Relaxed structures: YZn3P3

In YZn3P3, every P atom was replaced by N, As or Sb. Each began in the structure of YZn3P3, and the atoms and the lattice relaxed within its symmetry.

YZn3P3 (P63/mmc), relaxed in HSE06:
{"group": "P6_3/mmc", "cell": {"a": 3.991, "c": 19.882}, "sites": [["P", "2d", "1/3", "2/3", 0.75], ["P", "4f", "1/3", "2/3", 0.0836], ["Y", "2a", 0, 0, 0], ["Zn", "2c", "1/3", "2/3", 0.25], ["Zn", "4f", "1/3", "2/3", 0.6289]]}

YZn3P3 (P63/mmc), relaxed in PBEsol:
{"group": "P6_3/mmc", "cell": {"a": 3.947, "c": 19.496}, "sites": [["P", "2d", "1/3", "2/3", 0.75], ["P", "4f", "1/3", "2/3", 0.0847], ["Y", "2a", 0, 0, 0], ["Zn", "2c", "1/3", "2/3", 0.25], ["Zn", "4f", "1/3", "2/3", 0.6278]]}

YZn3P3 (P63/mmc), relaxed in r2SCAN+rVV10:
{"group": "P6_3/mmc", "cell": {"a": 3.96, "c": 19.705}, "sites": [["P", "2d", "1/3", "2/3", 0.75], ["P", "4f", "1/3", "2/3", 0.085], ["Y", "2a", 0, 0, 0], ["Zn", "2c", "1/3", "2/3", 0.25], ["Zn", "4f", "1/3", "2/3", 0.6289]]}

YZn3N3 (P63/mmc), relaxed in PBEsol:
{"group": "P6_3/mmc", "cell": {"a": 3.384, "c": 17.092}, "sites": [["N", "2d", "1/3", "2/3", 0.75], ["N", "4f", "1/3", "2/3", 0.08], ["Y", "2a", 0, 0, 0], ["Zn", "2c", "1/3", "2/3", 0.25], ["Zn", "4f", "1/3", "2/3", 0.6324]]}

YZn3As3 (P63/mmc), relaxed in PBEsol:
{"group": "P6_3/mmc", "cell": {"a": 4.09, "c": 20.105}, "sites": [["As", "2d", "1/3", "2/3", 0.75], ["As", "4f", "1/3", "2/3", 0.0839], ["Y", "2a", 0, 0, 0], ["Zn", "2c", "1/3", "2/3", 0.25], ["Zn", "4f", "1/3", "2/3", 0.627]]}

YZn3As3 (P63/mmc), relaxed in r2SCAN:
{"group": "P6_3/mmc", "cell": {"a": 4.109, "c": 20.414}, "sites": [["As", "2d", "1/3", "2/3", 0.75], ["As", "4f", "1/3", "2/3", 0.0841], ["Y", "2a", 0, 0, 0], ["Zn", "2c", "1/3", "2/3", 0.25], ["Zn", "4f", "1/3", "2/3", 0.6283]]}

YZn3Sb3 (P63/mmc), unstable to distortion according to a learned potential, relaxed in PBEsol:
{"group": "P6_3/mmc", "cell": {"a": 4.395, "c": 21.235}, "sites": [["Sb", "2d", "1/3", "2/3", 0.75], ["Sb", "4f", "1/3", "2/3", 0.0847], ["Y", "2a", 0, 0, 0], ["Zn", "2c", "1/3", "2/3", 0.25], ["Zn", "4f", "1/3", "2/3", 0.6241]]}

YZn3Sb3 (P63/mmc), unstable to distortion according to a learned potential, relaxed in r2SCAN:
{"group": "P6_3/mmc", "cell": {"a": 4.416, "c": 21.742}, "sites": [["Sb", "2d", "1/3", "2/3", 0.75], ["Sb", "4f", "1/3", "2/3", 0.0845], ["Y", "2a", 0, 0, 0], ["Zn", "2c", "1/3", "2/3", 0.25], ["Zn", "4f", "1/3", "2/3", 0.6264]]}

YZn3Sb3 (P63/mmc), unstable to distortion according to a learned potential, relaxed in r2SCAN+rVV10:
{"group": "P6_3/mmc", "cell": {"a": 4.398, "c": 21.583}, "sites": [["Sb", "2d", "1/3", "2/3", 0.75], ["Sb", "4f", "1/3", "2/3", 0.0848], ["Y", "2a", 0, 0, 0], ["Zn", "2c", "1/3", "2/3", 0.25], ["Zn", "4f", "1/3", "2/3", 0.6262]]}

YZn3As3 (P63/mmc), held on the lattice of YZn3P3, relaxed in HSE06:
{"group": "P6_3/mmc", "cell": {"a": 3.991, "c": 19.882}, "sites": [["As", "2d", "1/3", "2/3", 0.75], ["As", "4f", "1/3", "2/3", 0.0842], ["Y", "2a", 0, 0, 0], ["Zn", "2c", "1/3", "2/3", 0.25], ["Zn", "4f", "1/3", "2/3", 0.6283]]}

YZn3As3 (P63/mmc), held on the lattice of YZn3P3, relaxed in PBEsol:
{"group": "P6_3/mmc", "cell": {"a": 3.947, "c": 19.496}, "sites": [["As", "2d", "1/3", "2/3", 0.75], ["As", "4f", "1/3", "2/3", 0.0851], ["Y", "2a", 0, 0, 0], ["Zn", "2c", "1/3", "2/3", 0.25], ["Zn", "4f", "1/3", "2/3", 0.6269]]}

YZn3As3 (P63/mmc), held on the lattice of YZn3P3, relaxed in r2SCAN:
{"group": "P6_3/mmc", "cell": {"a": 3.972, "c": 19.797}, "sites": [["As", "2d", "1/3", "2/3", 0.75], ["As", "4f", "1/3", "2/3", 0.0851], ["Y", "2a", 0, 0, 0], ["Zn", "2c", "1/3", "2/3", 0.25], ["Zn", "4f", "1/3", "2/3", 0.6283]]}
